BeMg3SeTe3 (Amm2)

This crystal was built from BeZn3SeTe3 (Amm2; itself made from ZnTe by substitution) by replacing Zn by Mg.

Method
PBEsol: plane-wave DFT (VASP), gave the structure
HSE06: hybrid DFT (VASP), relaxed for itself
MACE-MPA-0+D3(BJ): machine-learned potential, relaxed for itself
r2SCAN: meta-GGA DFT (VASP), relaxed for itself

Computing times, on virtual CPUs of a shared Intel Xeon server
Method | k-points | One run
PBEsol (VASP) | 6×4×4 | not given
r2SCAN (VASP) | 6×4×4 | not given
TASK (GPAW) | 6×4×4 | 6.5 min on 2 CPUs
HSE12s (VASP) | 3×2×2 | not given
HSE06 (VASP) | 4×2×2 | not given
MACE-MPA-0+D3(BJ) | n/a | under 1 s on 1 CPU
One run is the wall time to compute the 8-atom cell from scratch, at fixed geometry with those k-points, plus any analysis of its bands, orbitals and charges, which differs between methods. Semilocal runs correct the energies, forces and stresses of HSE06 (VASP) for a coarse k-mesh, and a single run's time leaves them out.

Spin-orbit coupling is left out of the properties listed below, though the crystal holds Te. The HSE06 k-mesh is coarse, which can put its gap about 0.1 eV off.

Structure
data_BeMg3SeTe3
_symmetry_space_group_name_H-M 'Amm2'
_symmetry_Int_Tables_number 38
_cell_length_a 4.277
_cell_length_b 8.658
_cell_length_c 12.347
_cell_angle_alpha 90
_cell_angle_beta 90
_cell_angle_gamma 90
loop_
_atom_site_label
_atom_site_fract_x
_atom_site_fract_y
_atom_site_fract_z
Be1 0.5 0 0.2511
Mg1 0 0.2598 0.0059
Mg2 0.5 0 0.7407
Se1 0 0 0.626
Te1 0.5 0.232 0.3643
Te2 0 0 0.1418

Be has 4 Te at 2.45 to 2.53 Å.

Properties
Property | PBEsol | HSE06 | MACE-MPA-0+D3(BJ) | r2SCAN
Band gap (eV) | 2.03 | 2.93 | n/a | 2.64
Formation energy (eV/atom) | −0.769 | −0.961 | −0.766 | −0.979
Volume per atom (Å³) | 28.57 | 28.79 | 28.21 | 28.92
Mean static permittivity | 8.2 | n/a | n/a | n/a
Bulk modulus (GPa) | 44 | n/a | 54 | 45
Harmonic-mean electron mass (m_e) | 0.232 | 0.258 | n/a | 0.291

In PBEsol the gap is direct; the valence edge is mainly Te p; the conduction edge is mainly Te s, Mg s and Se s. TASK in the program GPAW disagrees on the band gap, giving 3.73 eV.

Stability
At 0 K, PBEsol finds no imaginary vibration at the zone centre.